Relaxed structures: FePd3

Biaxial strain was applied to FePd3 in the (110) plane. Positive strain is tensile. The atoms and the rest of the lattice relaxed, so that the only stress is the imposed one.

FePd3 (Pm-3m), spin-polarized, relaxed in OFR2 (VASP):
{"group": "Pm-3m", "cell": {"a": 3.832}, "sites": [["Fe", "1a", 0, 0, 0], ["Pd", "3c", 0, 0.5, 0.5]]}

FePd3 (Pm-3m), +1.5% biaxial strain in the (110) plane, spin-polarized, relaxed in r2SCAN (our DFT code):
{"group": "Cmmm", "cell": {"a": 5.396, "b": 5.541, "c": 3.918}, "sites": [["Fe", "2a", 0, 0, 0], ["Pd", "2b", 0, 0.5, 0], ["Pd", "4f", 0.25, 0.25, 0.5]]}

FePd3 (Pm-3m), +1.5% biaxial strain in the (110) plane, spin-polarized, relaxed in PBEsol (our DFT code):
{"group": "Cmmm", "cell": {"a": 5.351, "b": 5.494, "c": 3.885}, "sites": [["Fe", "2a", 0, 0, 0], ["Pd", "2b", 0, 0.5, 0], ["Pd", "4f", 0.25, 0.25, 0.5]]}

FePd3 (Pm-3m), +1.5% biaxial strain in the (110) plane, spin-polarized, relaxed in LDA (VASP):
{"group": "Cmmm", "cell": {"a": 5.295, "b": 5.441, "c": 3.847}, "sites": [["Fe", "2a", 0, 0, 0], ["Pd", "2b", 0, 0.5, 0], ["Pd", "4f", 0.25, 0.25, 0.5]]}

FePd3 (Pm-3m), +1.5% biaxial strain in the (110) plane, spin-polarized, relaxed in OFR2 (VASP):
{"group": "Cmmm", "cell": {"a": 5.353, "b": 5.501, "c": 3.89}, "sites": [["Fe", "2a", 0, 0, 0], ["Pd", "2b", 0, 0.5, 0], ["Pd", "4f", 0.25, 0.25, 0.5]]}

FePd3 (Pm-3m), +1.5% biaxial strain in the (110) plane, spin-polarized, relaxed in HSE06 (our DFT code):
{"group": "Cmmm", "cell": {"a": 5.4, "b": 5.555, "c": 3.928}, "sites": [["Fe", "2a", 0, 0, 0], ["Pd", "2b", 0, 0.5, 0], ["Pd", "4f", 0.25, 0.25, 0.5]]}

FePd3 (Pm-3m), +3% biaxial strain in the (110) plane, spin-polarized, relaxed in r2SCAN (our DFT code):
{"group": "Cmmm", "cell": {"a": 5.343, "b": 5.623, "c": 3.976}, "sites": [["Fe", "2a", 0, 0, 0], ["Pd", "2b", 0, 0.5, 0], ["Pd", "4f", 0.25, 0.25, 0.5]]}

FePd3 (Pm-3m), +3% biaxial strain in the (110) plane, spin-polarized, relaxed in PBEsol (our DFT code):
{"group": "Cmmm", "cell": {"a": 5.299, "b": 5.575, "c": 3.942}, "sites": [["Fe", "2a", 0, 0, 0], ["Pd", "2b", 0, 0.5, 0], ["Pd", "4f", 0.25, 0.25, 0.5]]}

FePd3 (Pm-3m), +3% biaxial strain in the (110) plane, spin-polarized, relaxed in LDA (VASP):
{"group": "Cmmm", "cell": {"a": 5.241, "b": 5.521, "c": 3.904}, "sites": [["Fe", "2a", 0, 0, 0], ["Pd", "2b", 0, 0.5, 0], ["Pd", "4f", 0.25, 0.25, 0.5]]}

FePd3 (Pm-3m), +3% biaxial strain in the (110) plane, spin-polarized, relaxed in OFR2 (VASP):
{"group": "Cmmm", "cell": {"a": 5.3, "b": 5.583, "c": 3.947}, "sites": [["Fe", "2a", 0, 0, 0], ["Pd", "2b", 0, 0.5, 0], ["Pd", "4f", 0.25, 0.25, 0.5]]}

FePd3 (Pm-3m), +3% biaxial strain in the (110) plane, spin-polarized, relaxed in HSE06 (our DFT code):
{"group": "Cmmm", "cell": {"a": 5.346, "b": 5.637, "c": 3.986}, "sites": [["Fe", "2a", 0, 0, 0], ["Pd", "2b", 0, 0.5, 0], ["Pd", "4f", 0.25, 0.25, 0.5]]}

FePd3 (Pm-3m), +4.5% biaxial strain in the (110) plane, spin-polarized, relaxed in r2SCAN (our DFT code):
{"group": "Cmmm", "cell": {"a": 5.299, "b": 5.705, "c": 4.034}, "sites": [["Fe", "2a", 0, 0, 0], ["Pd", "2b", 0, 0.5, 0], ["Pd", "4f", 0.25, 0.25, 0.5]]}

FePd3 (Pm-3m), +4.5% biaxial strain in the (110) plane, spin-polarized, relaxed in PBEsol (our DFT code):
{"group": "Cmmm", "cell": {"a": 5.255, "b": 5.656, "c": 3.999}, "sites": [["Fe", "2a", 0, 0, 0], ["Pd", "2b", 0, 0.5, 0], ["Pd", "4f", 0.25, 0.25, 0.5]]}

FePd3 (Pm-3m), +4.5% biaxial strain in the (110) plane, spin-polarized, relaxed in LDA (VASP):
{"group": "Cmmm", "cell": {"a": 5.196, "b": 5.602, "c": 3.961}, "sites": [["Fe", "2a", 0, 0, 0], ["Pd", "2b", 0, 0.5, 0], ["Pd", "4f", 0.25, 0.25, 0.5]]}

FePd3 (Pm-3m), +4.5% biaxial strain in the (110) plane, spin-polarized, relaxed in OFR2 (VASP):
{"group": "Cmmm", "cell": {"a": 5.256, "b": 5.664, "c": 4.005}, "sites": [["Fe", "2a", 0, 0, 0], ["Pd", "2b", 0, 0.5, 0], ["Pd", "4f", 0.25, 0.25, 0.5]]}

FePd3 (Pm-3m), +4.5% biaxial strain in the (110) plane, spin-polarized, relaxed in HSE06 (our DFT code):
{"group": "Cmmm", "cell": {"a": 5.304, "b": 5.719, "c": 4.044}, "sites": [["Fe", "2a", 0, 0, 0], ["Pd", "2b", 0, 0.5, 0], ["Pd", "4f", 0.25, 0.25, 0.5]]}

FePd3 (Pm-3m), +4.5% biaxial strain in the (110) plane, other dimensions held, spin-polarized, relaxed in r2SCAN (our DFT code):
{"group": "Cmmm", "cell": {"a": 5.459, "b": 5.705, "c": 4.034}, "sites": [["Fe", "2a", 0, 0, 0], ["Pd", "2b", 0, 0.5, 0], ["Pd", "4f", 0.25, 0.25, 0.5]]}

FePd3 (Pm-3m), +4.5% biaxial strain in the (110) plane, other dimensions held, spin-polarized, relaxed in PBEsol (our DFT code):
{"group": "Cmmm", "cell": {"a": 5.413, "b": 5.656, "c": 3.999}, "sites": [["Fe", "2a", 0, 0, 0], ["Pd", "2b", 0, 0.5, 0], ["Pd", "4f", 0.25, 0.25, 0.5]]}

FePd3 (Pm-3m), +4.5% biaxial strain in the (110) plane, other dimensions held, spin-polarized, relaxed in LDA (VASP):
{"group": "Cmmm", "cell": {"a": 5.361, "b": 5.602, "c": 3.961}, "sites": [["Fe", "2a", 0, 0, 0], ["Pd", "2b", 0, 0.5, 0], ["Pd", "4f", 0.25, 0.25, 0.5]]}

FePd3 (Pm-3m), +4.5% biaxial strain in the (110) plane, other dimensions held, spin-polarized, relaxed in OFR2 (VASP):
{"group": "Cmmm", "cell": {"a": 5.42, "b": 5.664, "c": 4.005}, "sites": [["Fe", "2a", 0, 0, 0], ["Pd", "2b", 0, 0.5, 0], ["Pd", "4f", 0.25, 0.25, 0.5]]}

FePd3 (Pm-3m), +4.5% biaxial strain in the (110) plane, other dimensions held, spin-polarized, relaxed in HSE06 (our DFT code):
{"group": "Cmmm", "cell": {"a": 5.473, "b": 5.719, "c": 4.044}, "sites": [["Fe", "2a", 0, 0, 0], ["Pd", "2b", 0, 0.5, 0], ["Pd", "4f", 0.25, 0.25, 0.5]]}
